YAg3Si2 (P6/mmm)

YAg3Si2 was modelled from LaAg3Si2 (P6/mmm; itself made from LaRu3Si2 by substitution) by replacing La by Y.

Method
The geometry is from PBEsol (VASP, 500 eV cutoff) under symmetry constraints. Values from the machine-learned potential MACE-MPA-0 and PBE (Quantum ESPRESSO) follow a separate relaxation.

Computing times, on virtual CPUs of a shared server
Method | k-points | One run
PBEsol (VASP) | 7×7×9 | not given
PBE (Quantum ESPRESSO) | 7×7×9 | 78 s on 2 CPUs
r2SCAN (Quantum ESPRESSO) | 7×7×9 | 2.9 min on 2 CPUs
MACE-MPA-0 | n/a | under 1 s on 1 CPU
One run is the wall time to compute the 6-atom cell from scratch, at fixed geometry with those k-points, plus any analysis of its bands, orbitals and charges, which differs between methods.

A machine-learned potential finds that this structure, once disturbed, distorts and gains at least 60 meV per atom. The density of states is a broadened average over interpolated bands, and can be 20% or more from the value at the Fermi level itself.

Structure
The crystal is hexagonal (P6/mmm). Its primitive cell in extended XYZ format, in Å:
6
Lattice="5.5455 0 0 -2.7728 4.8025 0 0 0 4.0849" pbc="T T T"
Si 0 3.202 0
Si 2.773 1.601 0
Ag -1.386 2.401 2.042
Ag 1.386 2.401 2.042
Ag 2.773 0 2.042
Y 0 0 0

Stability
At 0 K, MACE-MPA-0 finds a vibration that is very soft or unstable.

Properties
Property | PBEsol | MACE-MPA-0 | PBE
Formation energy (eV/atom) | −0.154 | −0.079 | −0.080
Volume per atom (Å³) | 18.13 | 19.14 | 19.02
Bulk modulus (GPa) | n/a | 90 | n/a
Density of states at E_F (states/eV per atom) | 0.40 | n/a | 0.43

It has no band gap in PBEsol.